Relaxed structures: Ge3Si

In Ge3Si, one Ge atom in 24 (site 2 of 6) was replaced by Al, Ga or In. All runs used one cell of 32 atoms, in which the atoms and the lattice relaxed.

Al substituting for Ge (site 2 of 6) in Ge3Si (P3m1), 1 in 24, relaxed in PBE (GPAW):
{"group": "P3m1", "cell": {"a": 8.026, "c": 13.206}, "sites": [["Al", "1a", 0, 0, 0.9015], ["Ge", "1a", 0, 0, 0.0892], ["Ge", "1a", 0, 0, 0.4126], ["Ge", "1b", "1/3", "2/3", 0.6565], ["Ge", "1c", "2/3", "1/3", 0.1554], ["Ge", "1c", "2/3", "1/3", 0.3452], ["Ge", "3d", 0.0013, 0.5006, 0.0901], ["Ge", "3d", 0.1656, 0.3311, 0.1572], ["Ge", "3d", 0.167, 0.3341, 0.346], ["Ge", "3d", 0.3351, 0.1675, 0.6569], ["Ge", "3d", 0.5, 0.0001, 0.4123], ["Ge", "3d", 0.5016, 0.0031, 0.9007], ["Si", "1a", 0, 0, 0.5962], ["Si", "1b", "1/3", "2/3", 0.8428], ["Si", "3d", 0.3329, 0.1665, 0.8419], ["Si", "3d", 0.5001, 0.0003, 0.5952]]}

Ga substituting for Ge (site 2 of 6) in Ge3Si (P3m1), 1 in 24, relaxed in PBE (GPAW):
{"group": "P3m1", "cell": {"a": 8.02, "c": 13.198}, "sites": [["Ga", "1a", 0, 0, 0.9012], ["Ge", "1a", 0, 0, 0.088], ["Ge", "1a", 0, 0, 0.4127], ["Ge", "1b", "1/3", "2/3", 0.6564], ["Ge", "1c", "2/3", "1/3", 0.1555], ["Ge", "1c", "2/3", "1/3", 0.3453], ["Ge", "3d", 0.0013, 0.5006, 0.0901], ["Ge", "3d", 0.1654, 0.3309, 0.1569], ["Ge", "3d", 0.1669, 0.3339, 0.3459], ["Ge", "3d", 0.3348, 0.1674, 0.6571], ["Ge", "3d", 0.5, 0, 0.4122], ["Ge", "3d", 0.5015, 0.003, 0.9008], ["Si", "1a", 0, 0, 0.5963], ["Si", "1b", "1/3", "2/3", 0.8428], ["Si", "3d", 0.3317, 0.1659, 0.8423], ["Si", "3d", 0.5002, 0.0004, 0.5953]]}

In substituting for Ge (site 2 of 6) in Ge3Si (P3m1), 1 in 24, relaxed in PBE (GPAW):
{"group": "P3m1", "cell": {"a": 8.058, "c": 13.251}, "sites": [["Ge", "1a", 0, 0, 0.0981], ["Ge", "1a", 0, 0, 0.4122], ["Ge", "1b", "1/3", "2/3", 0.6551], ["Ge", "1c", "2/3", "1/3", 0.1557], ["Ge", "1c", "2/3", "1/3", 0.3458], ["Ge", "3d", 0.0007, 0.5003, 0.0908], ["Ge", "3d", 0.1669, 0.3339, 0.1588], ["Ge", "3d", 0.1675, 0.3351, 0.3472], ["Ge", "3d", 0.3367, 0.1683, 0.6549], ["Ge", "3d", 0.5001, 0.0002, 0.4118], ["Ge", "3d", 0.5009, 0.0019, 0.9014], ["In", "1a", 0, 0, 0.9034], ["Si", "1a", 0, 0, 0.5961], ["Si", "1b", "1/3", "2/3", 0.8414], ["Si", "3d", 0, 0.5, 0.5939], ["Si", "3d", 0.3441, 0.172, 0.8386]]}
